Monoclinic Ni2PtF8 from first principles

The starting structure is a calculated one from the Alexandria database (agm006003756).

We optimised the atoms and lattice with plane-wave HSE06 in our DFT code, keeping the symmetry. We then ran local-orbital LDA+U (SIESTA; U = 5.5 eV on Ni 3d) on the result. For comparison we relaxed it with r2SCAN (our DFT code).

Computing times, on virtual CPUs of a shared AMD EPYC server
Method | k-points | One run
HSE06 (our DFT code) | 5×5×7 | 87 s on 6 CPUs
HSE06 (VASP) | 3×3×4 | not given
r2SCAN (our DFT code) | 5×5×7 | 2.3 min on 1 CPU
LDA+U (SIESTA) | 5×5×7 | not given
r2SCAN+rVV10 (our DFT code) | 5×5×7 | 75 s on 1 CPU
PBEsol+DMFT (w2dynamics) | 8×6×6 | not given
One run is the wall time to compute the 11-atom cell from scratch, at fixed geometry with those k-points, plus any analysis of its bands, orbitals and charges, which differs between methods. Semilocal runs correct the energies, forces and stresses of HSE06 (VASP) for a coarse k-mesh, and a single run's time leaves them out. DMFT's k-points and times are for primitive cells, which can have fewer atoms, and one run covers its bands and all the iterations of its loop.

Spin-orbit coupling is left out of the properties listed below, though the crystal holds Pt. Bulk Ni2PtF8 was computed with parallel spins. At its relaxed geometry under PBEsol, the lower of two antiparallel starts ends about 55 meV per magnetic atom lower, so the moment, gap and stability given are not the ground state's.

The crystal is monoclinic (C2/m). Its primitive cell in fractional coordinates:
a, b, c = 5.755, 5.755, 4.185 Å; α, β, γ = 91.38°, 91.38°, 72.16°
F 0.1722 0.1722 0.2686
F 0.8278 0.8278 0.7314
F 0.4046 0.4046 0.7397
F 0.5954 0.5954 0.2603
F 0.8989 0.3039 0.7706
F 0.1011 0.6961 0.2294
F 0.6961 0.1011 0.2294
F 0.3039 0.8989 0.7706
Ni 0.3835 0.3835 0.232
Ni 0.6165 0.6165 0.768
Pt 0 0 0

At 0 K, PBEsol in our DFT code finds no imaginary vibration at the zone centre.

Method | Band gap (eV) | Formation energy (eV/atom) | Spin moment per atom (μB) | Volume per atom (Å³)
HSE06 | 4.18 | −1.958 | 0.36 | 11.99
r2SCAN | 1.85 | −1.876 | 0.36 | 11.69
LDA+U | 1.91 | n/a | 0.36 | n/a

In HSE06 the valence edge is mainly F p and Pt d. GAM typically makes a semiconductor's gap 0.7 eV too narrow. GAM in the program VASP disagrees on the band gap, giving 0.48 eV. PBEsol in our DFT code disagrees on the band gap, giving 0.55 eV. Dynamical mean-field theory (PBEsol+DMFT in w2dynamics; U = 8.9 eV and J = 0.93 eV on Ni d; a static U of 12 eV on F p) describes the paramagnet at 600 K. Such results depend on U and J, and a gap is typically 0.6 eV off. The paramagnet is an insulator, whose states are 2% Ni d just below the gap and 1% just above. It has a gap of about 2.9 eV and unscreened d moments of up to 1.9 μB.